Fe3GeN (Cmcm)

This crystal was derived from V3GeN (Cmcm) by replacing V by Fe.

The geometry is from PBEsol (VASP, 520 eV cutoff) under symmetry constraints. Single-point runs followed with r2SCAN (VASP). Values from the machine-learned potential PET-OMat-S follow a separate relaxation.

Computing times, on virtual CPUs of a shared Intel Xeon server
Method | k-points | One run
PBEsol (VASP) | 11×11×4 | 3.4 min on 8 CPUs
r2SCAN (VASP) | 11×11×4 | 24 min on 12 CPUs
PET-OMat-S | n/a | under 1 s on 1 CPU
One run is the wall time to compute the 10-atom cell from scratch, at fixed geometry with those k-points, plus any analysis of its bands, orbitals and charges, which differs between methods.

The density of states is a broadened average over interpolated bands, and can be 20% or more from the value at the Fermi level itself. The spins were started parallel, and another order may lie lower.

The crystal is orthorhombic (Cmcm). Its primitive cell in extended XYZ format, in Å:
10
Lattice="1.3806 -4.9488 0 1.3806 4.9488 0 0 0 7.4788" pbc="T T T"
N 0 0 3.739
N 0 0 0
Fe 1.381 -4.705 1.87
Fe 1.381 4.705 5.609
Fe 1.381 -1.278 3.551
Fe 1.381 1.278 3.928
Fe 1.381 -1.278 0.189
Fe 1.381 1.278 7.29
Ge 1.381 2.472 1.87
Ge 1.381 -2.472 5.609

At 0 K, PET-OMat-S finds no imaginary vibration in a supercell of 80 atoms.

Property | PBEsol | PET-OMat-S | r2SCAN
Formation energy (eV/atom) | −0.218 | −0.106 | n/a
Spin moment per atom (μB) | 0.75 | n/a | 1.02
Volume per atom (Å³) | 10.22 | 10.58 | n/a
Bulk modulus (GPa) | n/a | 132 | n/a
Density of states at E_F (states/eV per atom) | 0.83 | n/a | 0.61

It has no band gap in PBEsol, and the states at the Fermi level are mainly Fe d. In GPAW, PBEsol gives a formation energy of −0.173 eV/atom.